Relaxed structures: HfTi2C

In HfTi2C, every Hf atom was replaced by Al, Zr or Ta. Each began in the structure of HfTi2C, and the atoms and the lattice relaxed within its symmetry.

HfTi2C (Cmmm), relaxed in AM05 (SIESTA):
{"group": "Cmmm", "cell": {"a": 4.585, "b": 8.67, "c": 3.061}, "sites": [["C", "2b", 0, 0.5, 0], ["Hf", "2a", 0, 0, 0], ["Ti", "4j", 0, 0.3374, 0.5]]}

AlTi2C (Cmmm), unstable to distortion according to a learned potential, relaxed in r2SCAN (VASP):
{"group": "Cmmm", "cell": {"a": 4.35, "b": 8.848, "c": 2.932}, "sites": [["Al", "2a", 0, 0, 0], ["C", "2b", 0, 0.5, 0], ["Ti", "4j", 0, 0.3405, 0.5]]}

AlTi2C (Cmmm), unstable to distortion according to a learned potential, relaxed in PBEsol (VASP):
{"group": "Cmmm", "cell": {"a": 4.331, "b": 8.753, "c": 2.911}, "sites": [["Al", "2a", 0, 0, 0], ["C", "2b", 0, 0.5, 0], ["Ti", "4j", 0, 0.3393, 0.5]]}

ZrTi2C (Cmmm), relaxed in PBEsol (VASP):
{"group": "Cmmm", "cell": {"a": 4.657, "b": 8.661, "c": 3.062}, "sites": [["C", "2b", 0, 0.5, 0], ["Ti", "4j", 0, 0.3377, 0.5], ["Zr", "2a", 0, 0, 0]]}

TaTi2C (Cmmm), relaxed in AM05 (SIESTA):
{"group": "Cmmm", "cell": {"a": 4.418, "b": 8.54, "c": 2.973}, "sites": [["C", "2b", 0, 0.5, 0], ["Ta", "2a", 0, 0, 0], ["Ti", "4j", 0, 0.3327, 0.5]]}

TaTi2C (Cmmm), held on the lattice of HfTi2C, relaxed in r2SCAN (VASP):
{"group": "Cmmm", "cell": {"a": 4.607, "b": 8.771, "c": 3.09}, "sites": [["C", "2b", 0, 0.5, 0], ["Ta", "2a", 0, 0, 0], ["Ti", "4j", 0, 0.338, 0.5]]}

TaTi2C (Cmmm), held on the lattice of HfTi2C, relaxed in PBEsol (VASP):
{"group": "Cmmm", "cell": {"a": 4.572, "b": 8.669, "c": 3.061}, "sites": [["C", "2b", 0, 0.5, 0], ["Ta", "2a", 0, 0, 0], ["Ti", "4j", 0, 0.3373, 0.5]]}
